Relaxed structures: InAlS3

Films of InAlS3 with (11-20) faces were cut to different thicknesses. Each has the bulk's composition, and bare surfaces. Indices refer to the conventional cell of the ordered crystal (R3c). The in-plane lattice was held at the bulk's, and all atoms relaxed.

The (11-20) surface of InAlS3 (R3c), 6.4 Å film, relaxed in PBE (GPAW):
20
Lattice="9.2847 0.0121 0 -0.5516 6.7319 0 0 0 18.7278" pbc="T T F"
S 3.488 1.024 6.598
S 6.963 3.411 6.631
S 0.584 5.524 6.78
In 1.224 1.283 7.755
In 5.529 1.841 7.944
Al 8.002 4.863 7.979
Al 2.643 5.799 7.981
S 4.909 5.824 8.366
S 8.233 0.643 8.591
S 2.091 3.509 8.834
S 2.367 0.143 9.894
S 7.957 4.009 10.137
S 5.185 2.458 10.361
Al 8.277 1.497 10.749
Al 2.919 2.433 10.747
In 5.253 5.206 10.784
In 0.948 4.649 10.973
S 0.86 2.158 11.948
S 7.239 0.045 12.097
S 3.212 4.39 12.13

The (11-20) surface of InAlS3 (R3c), 9.5 Å film, relaxed in PBE (GPAW):
30
Lattice="9.2847 0.0121 0 -0.5516 6.7319 0 0 0 21.9102" pbc="T T F"
S 7.104 3.801 6.148
S 3.202 1.233 6.678
S 1.125 4.781 6.868
In 5.138 2.933 7.391
Al 8.237 5.112 7.618
In 1.121 2.265 7.791
S 8.48 0.689 8.222
Al 2.61 6.093 8.16
S 4.748 5.341 8.287
S 8.126 3.98 9.606
S 5.29 1.91 9.665
S 2.363 3.135 9.701
S 1.789 6.545 10.242
Al 7.454 1.705 10.372
In 5.399 4.432 10.648
In 0.756 4.426 11.262
Al 2.812 1.699 11.538
S 6.431 6.552 11.668
S 0.648 1.904 12.245
S 7.005 3.141 12.209
S 3.483 3.974 12.304
S 0.106 5.335 13.624
S 3.838 0.683 13.688
Al 7.253 6.099 13.75
In 5.764 2.271 14.119
Al 3.594 5.106 14.292
In 0.496 2.927 14.519
S 5.767 4.787 15.042
S 7.844 1.239 15.232
S 2.462 3.794 15.762

The (11-20) surface of InAlS3 (R3c), 12.7 Å film, relaxed in PBE (GPAW):
40
Lattice="9.2847 0.0121 0 -0.5516 6.7319 0 0 0 25.0926" pbc="T T F"
S 7.203 3.692 6.309
S 3.586 1.23 6.678
S 0.848 5.584 6.744
In 5.272 2.877 7.604
Al 8.109 5.112 7.775
In 1.239 1.344 7.891
Al 2.788 5.956 7.98
S 8.165 0.685 8.409
S 4.902 5.336 8.386
S 2.149 3.363 9.106
S 2.372 0.011 9.892
S 7.953 4.087 9.854
S 5.33 2.165 10.077
Al 7.691 1.649 10.57
In 5.504 4.727 10.904
Al 2.98 2.031 10.963
In 0.846 4.609 11.049
S 0.576 2.058 11.713
S 3.289 4.203 12.089
S 6.531 6.722 12.064
S 3.565 0.837 13.004
S 6.807 3.356 13.029
S 0.3 5.424 13.38
In 1.121 1.243 14.044
Al 2.704 5.397 14.13
In 5.78 1.361 14.189
Al 7.415 5.015 14.523
S 5.054 5.531 15.015
S 8.228 0.721 15.238
S 2.096 3.377 15.201
S 1.873 6.729 15.986
S 5.178 1.971 16.706
S 7.889 4.051 16.684
Al 3.063 2.59 17.113
In 0.963 4.71 17.201
Al 8.385 1.746 17.318
In 4.996 6.243 17.488
S 1.124 2.218 18.348
S 3.31 4.596 18.414
S 7.479 0.326 18.784
